Relaxed structures: Ag2GeS3

Biaxial strain was applied to Ag2GeS3 in the (100) plane. Positive strain is tensile. The atoms and the rest of the lattice relaxed, so that the only stress is the imposed one.

Ag2GeS3 (Cmc21), relaxed in HSE06 (VASP):
{"group": "Cmc2_1", "cell": {"a": 11.946, "b": 7.056, "c": 6.44}, "sites": [["Ag", "8b", 0.1573, 0.1485, 0.5007], ["Ge", "4a", 0, 0.3415, 0.028], ["S", "4a", 0, 0.3606, 0.6648], ["S", "8b", 0.1543, 0.1971, 0.1094]]}

Ag2GeS3 (Cmc21), +0.8% biaxial strain in the (100) plane, relaxed in HSE06 (VASP):
{"group": "Cmc2_1", "cell": {"a": 11.834, "b": 7.113, "c": 6.491}, "sites": [["Ag", "8b", 0.1555, 0.1471, 0.4986], ["Ge", "4a", 0, 0.3415, 0.0291], ["S", "4a", 0, 0.3633, 0.6675], ["S", "8b", 0.155, 0.1959, 0.1095]]}

Ag2GeS3 (Cmc21), +0.8% biaxial strain in the (100) plane, relaxed in PBEsol (VASP):
{"group": "Cmc2_1", "cell": {"a": 11.544, "b": 6.951, "c": 6.479}, "sites": [["Ag", "8b", 0.1535, 0.1547, 0.4949], ["Ge", "4a", 0, 0.3363, 0.0302], ["S", "4a", 0, 0.358, 0.6662], ["S", "8b", 0.1599, 0.1858, 0.1134]]}

Ag2GeS3 (Cmc21), +0.8% biaxial strain in the (100) plane, relaxed in r2SCAN (VASP):
{"group": "Cmc2_1", "cell": {"a": 11.676, "b": 7.087, "c": 6.502}, "sites": [["Ag", "8b", 0.1523, 0.1456, 0.4968], ["Ge", "4a", 0, 0.3404, 0.0294], ["S", "4a", 0, 0.3619, 0.6677], ["S", "8b", 0.1577, 0.1942, 0.1111]]}

Ag2GeS3 (Cmc21), +1.6% biaxial strain in the (100) plane, relaxed in HSE06 (VASP):
{"group": "Cmc2_1", "cell": {"a": 11.731, "b": 7.17, "c": 6.542}, "sites": [["Ag", "8b", 0.1546, 0.1454, 0.4965], ["Ge", "4a", 0, 0.342, 0.0302], ["S", "4a", 0, 0.3656, 0.6702], ["S", "8b", 0.1557, 0.1948, 0.1098]]}

Ag2GeS3 (Cmc21), +1.6% biaxial strain in the (100) plane, relaxed in PBEsol (VASP):
{"group": "Cmc2_1", "cell": {"a": 11.416, "b": 7.006, "c": 6.53}, "sites": [["Ag", "8b", 0.1513, 0.153, 0.4927], ["Ge", "4a", 0, 0.3363, 0.0314], ["S", "4a", 0, 0.3609, 0.6689], ["S", "8b", 0.1609, 0.1843, 0.1136]]}

Ag2GeS3 (Cmc21), +1.6% biaxial strain in the (100) plane, relaxed in r2SCAN (VASP):
{"group": "Cmc2_1", "cell": {"a": 11.547, "b": 7.143, "c": 6.553}, "sites": [["Ag", "8b", 0.15, 0.144, 0.4946], ["Ge", "4a", 0, 0.3403, 0.0305], ["S", "4a", 0, 0.3648, 0.6706], ["S", "8b", 0.1587, 0.1927, 0.1113]]}

Ag2GeS3 (Cmc21), +2.4% biaxial strain in the (100) plane, relaxed in HSE06 (VASP):
{"group": "Cmc2_1", "cell": {"a": 11.625, "b": 7.226, "c": 6.594}, "sites": [["Ag", "8b", 0.1534, 0.1439, 0.4946], ["Ge", "4a", 0, 0.3424, 0.0313], ["S", "4a", 0, 0.3679, 0.6727], ["S", "8b", 0.1564, 0.1939, 0.1098]]}

Ag2GeS3 (Cmc21), +2.4% biaxial strain in the (100) plane, relaxed in PBEsol (VASP):
{"group": "Cmc2_1", "cell": {"a": 11.29, "b": 7.061, "c": 6.582}, "sites": [["Ag", "8b", 0.1492, 0.1511, 0.4906], ["Ge", "4a", 0, 0.3365, 0.0324], ["S", "4a", 0, 0.3634, 0.6715], ["S", "8b", 0.1619, 0.1832, 0.1139]]}

Ag2GeS3 (Cmc21), +2.4% biaxial strain in the (100) plane, relaxed in r2SCAN (VASP):
{"group": "Cmc2_1", "cell": {"a": 11.424, "b": 7.199, "c": 6.605}, "sites": [["Ag", "8b", 0.1481, 0.1422, 0.4924], ["Ge", "4a", 0, 0.3407, 0.0318], ["S", "4a", 0, 0.3673, 0.6734], ["S", "8b", 0.1596, 0.1916, 0.1115]]}

Ag2GeS3 (Cmc21), +2.4% biaxial strain in the (100) plane, other dimensions held, relaxed in HSE06 (VASP):
{"group": "Cmc2_1", "cell": {"a": 11.945, "b": 7.226, "c": 6.594}, "sites": [["Ag", "8b", 0.1575, 0.1466, 0.4968], ["Ge", "4a", 0, 0.3425, 0.0305], ["S", "4a", 0, 0.3661, 0.6704], ["S", "8b", 0.1536, 0.1956, 0.1092]]}

Ag2GeS3 (Cmc21), +2.4% biaxial strain in the (100) plane, other dimensions held, relaxed in PBEsol (VASP):
{"group": "Cmc2_1", "cell": {"a": 11.669, "b": 7.061, "c": 6.582}, "sites": [["Ag", "8b", 0.1554, 0.1556, 0.4948], ["Ge", "4a", 0, 0.3366, 0.0301], ["S", "4a", 0, 0.3597, 0.6663], ["S", "8b", 0.1583, 0.1849, 0.1134]]}

Ag2GeS3 (Cmc21), +2.4% biaxial strain in the (100) plane, other dimensions held, relaxed in r2SCAN (VASP):
{"group": "Cmc2_1", "cell": {"a": 11.805, "b": 7.199, "c": 6.605}, "sites": [["Ag", "8b", 0.1543, 0.1478, 0.4962], ["Ge", "4a", 0, 0.3401, 0.03], ["S", "4a", 0, 0.3648, 0.6694], ["S", "8b", 0.1559, 0.1924, 0.1106]]}
